Triclinic CaAl2SeTe3 from first principles

This crystal was built from ZnAl2SeTe3 (P1) by replacing Zn by Ca.

Method
PBEsol: plane-wave DFT, gave the structure
HSE06: hybrid DFT, relaxed for itself
HISS+SOC: hybrid DFT, relaxed for itself

Computing times, on virtual CPUs of a shared AMD EPYC server
Method | k-points | One run
PBEsol | 7×7×6 | 2.3 min on 1 CPU
r2SCAN | 7×7×6 | 2.1 min on 1 CPU
HSE06 | 7×7×6 | 1.7 min on 8 CPUs
HISS+SOC | 3×3×3 | 2.8 min on 6 CPUs
One run is the wall time to compute the 7-atom cell from scratch, at fixed geometry with those k-points, plus any analysis of its bands, orbitals and charges, which differs between methods. Semilocal runs correct the energies, forces and stresses of HISS+SOC for a coarse k-mesh, and a single run's time leaves them out.

The cell's proportions changed by 58% as it relaxed. HISS is a doubly range-separated hybrid on PBE, with exact exchange only at middle range.

Structure
The crystal is triclinic (P1). Its primitive cell in POSCAR format:
CaAl2SeTe3
1.0
-2.7063 6.3398 0.0162
-2.8397 -1.3668 6.3067
6.2798 -0.8289 -1.1219
Al Ca Se Te
2 1 1 3
Direct
0.2426 0.7244 0.4826
0.4799 0.4809 0.9998
0.0217 0.0212 0.0222
0.4143 0.4393 0.307
0.1051 0.5419 0.6747
0.5481 0.1064 0.6755
0.8679 0.8484 0.3049

Ca has 1 Se at 2.90 and 3 Te at 3.18 to 3.19 Å; Al has 1 Se at 2.39 to 2.40 and 3 Te at 2.61 to 2.63 Å.

Properties
Property | PBEsol | HSE06 | HISS+SOC
Band gap (eV) | 2.35 | 3.35 | 3.54
Formation energy (eV/atom) | −0.808 | −1.000 | n/a
Volume per atom (Å³) | 30.40 | 32.80 | 32.67
Harmonic-mean electron mass (m_e) | n/a | 0.619 | 0.617
Harmonic-mean hole mass (m_e) | n/a | n/a | 0.91

In PBEsol the gap is indirect; the valence edge is mainly Te p; the conduction edge is mainly Al s and Te p. The machine-learned potential MACE-MPA-0 has no result, as it relaxes the crystal to another structure.

Stability
At 0 K, PBEsol finds no imaginary vibration at the zone centre.